Relaxed structures: CuGe2As3

In CuGe2As3, every Cu atom was replaced by Li or Ag. Each began in the structure of CuGe2As3, and the atoms and the lattice relaxed within its symmetry.

CuGe2As3 (Imm2), relaxed in PBEsol:
{"group": "Imm2", "cell": {"a": 3.962, "b": 11.817, "c": 5.604}, "sites": [["As", "2b", 0, 0.5, 0.2841], ["As", "4d", 0, 0.1586, 0.2531], ["Cu", "2a", 0, 0, 0.0005], ["Ge", "4d", 0, 0.3361, 0.0226]]}

CuGe2As3 (Imm2), relaxed in r2SCAN+SOC:
{"group": "Imm2", "cell": {"a": 3.97, "b": 11.834, "c": 5.622}, "sites": [["As", "2b", 0, 0.5, 0.2811], ["As", "4d", 0, 0.1598, 0.2545], ["Cu", "2a", 0, 0, 0.0011], ["Ge", "4d", 0, 0.3362, 0.0224]]}

CuGe2As3 (Imm2), relaxed in HSE06:
{"group": "Imm2", "cell": {"a": 3.971, "b": 11.855, "c": 5.639}, "sites": [["As", "2b", 0, 0.5, 0.2767], ["As", "4d", 0, 0.1613, 0.2565], ["Cu", "2a", 0, 0, 0.0011], ["Ge", "4d", 0, 0.3361, 0.0227]]}

LiGe2As3 (Imm2), relaxed in PBEsol:
{"group": "Imm2", "cell": {"a": 3.937, "b": 11.951, "c": 5.823}, "sites": [["As", "2b", 0, 0.5, 0.255], ["As", "4d", 0, 0.1659, 0.2652], ["Ge", "4d", 0, 0.3346, 0.0251], ["Li", "2a", 0, 0, 0.0004]]}

LiGe2As3 (Imm2), relaxed in r2SCAN+SOC:
{"group": "Imm2", "cell": {"a": 3.947, "b": 11.991, "c": 5.835}, "sites": [["As", "2b", 0, 0.5, 0.2524], ["As", "4d", 0, 0.1675, 0.2664], ["Ge", "4d", 0, 0.3351, 0.0254], ["Li", "2a", 0, 0, 0]]}

LiGe2As3 (Imm2), relaxed in HSE06:
{"group": "Imm2", "cell": {"a": 3.946, "b": 11.997, "c": 5.818}, "sites": [["As", "2b", 0, 0.5, 0.7462], ["As", "4d", 0, 0.1675, 0.7337], ["Ge", "4d", 0, 0.3352, 0.9748], ["Li", "2a", 0, 0, 0.0007]]}

AgGe2As3 (Imm2), relaxed in PBEsol:
{"group": "Imm2", "cell": {"a": 4.002, "b": 12.081, "c": 5.879}, "sites": [["Ag", "2a", 0, 0, 0.0087], ["As", "2b", 0, 0.5, 0.2489], ["As", "4d", 0, 0.168, 0.2675], ["Ge", "4d", 0, 0.3334, 0.0216]]}

AgGe2As3 (Imm2), relaxed in r2SCAN+SOC:
{"group": "Imm2", "cell": {"a": 4.011, "b": 12.11, "c": 5.913}, "sites": [["Ag", "2a", 0, 0, 0.0099], ["As", "2b", 0, 0.5, 0.2443], ["As", "4d", 0, 0.17, 0.2694], ["Ge", "4d", 0, 0.3337, 0.0215]]}

AgGe2As3 (Imm2), relaxed in HSE06:
{"group": "Imm2", "cell": {"a": 4.011, "b": 12.125, "c": 5.915}, "sites": [["Ag", "2a", 0, 0, 0.0105], ["As", "2b", 0, 0.5, 0.2424], ["As", "4d", 0, 0.1708, 0.27], ["Ge", "4d", 0, 0.3337, 0.0215]]}
